Crystal record: ScPS4 (I-4)

This crystal was built from InPS4 (I-4) by replacing In by Sc.

Our DFT code relaxed the cell in LDA, with our DFT code's soft PAW datasets, plane waves to 420 eV, Gaussian smearing of 0.02 eV. That geometry also served for G0W0@PBE (VASP). A copy was also relaxed with the machine-learned potential PET-OMAD-S+D3(BJ).

Computing times, on virtual CPUs of a shared Intel Xeon (Granite Rapids) server
Method | k-points | One run
LDA (our DFT code) | 7×7×7 | 62 s on 1 CPU
r2SCAN (our DFT code) | 7×7×7 | 50 s on 1 CPU
HSE03 (VASP) | 4×4×4 | not given
G0W0@PBE (VASP) | 3×3×3 | not given
PET-OMAD-S+D3(BJ) | n/a | under 1 s on 1 CPU
One run is the wall time to compute the 6-atom cell from scratch, at fixed geometry with those k-points, plus any analysis of its bands, orbitals and charges, which differs between methods.

The cell's proportions changed by 33% as it relaxed. A machine-learned potential finds that this structure, once disturbed, distorts and gains at least 23 meV per atom. The G0W0@PBE gap is rough, as its k-mesh is coarse. The formation energy's elemental references include orthorhombic P and the S8 molecule. In LDA, the conduction edge lies off the points of symmetry and was only roughly located, which at times puts the electron mass 10% or more off.

Property | Method and value
Band gap (eV) | LDA gives 1.14, G0W0@PBE gives 2.54
Formation energy (eV/atom) | LDA gives −0.904, PET-OMAD-S+D3(BJ) gives −0.931
Volume per atom (Å³) | LDA gives 20.54, PET-OMAD-S+D3(BJ) gives 20.10
Mean static permittivity | LDA gives 16.3
Harmonic-mean electron mass (m_e) | LDA gives 1.463
Harmonic-mean hole mass (m_e) | LDA gives 0.80

In LDA the gap is indirect; the valence edge is mainly S p; the conduction edge is mainly Sc d. r2SCAN in our DFT code disagrees on the harmonic-mean hole mass, giving 1.64 m_e. PBE in the program GPAW has no result, as it relaxes the crystal to another structure.

At 0 K, LDA finds it unstable against strain.

Tetragonal, I-4 (No. 82), with a = 5.872 Å, c = 7.147 Å
P 2d (1/2, 0, 1/4)
S 8g (0.253, 0.181, 0.387)
Sc 2a (0, 0, 0)

Sc has 4 S at 2.50 Å; P has 4 S at 2.05 Å.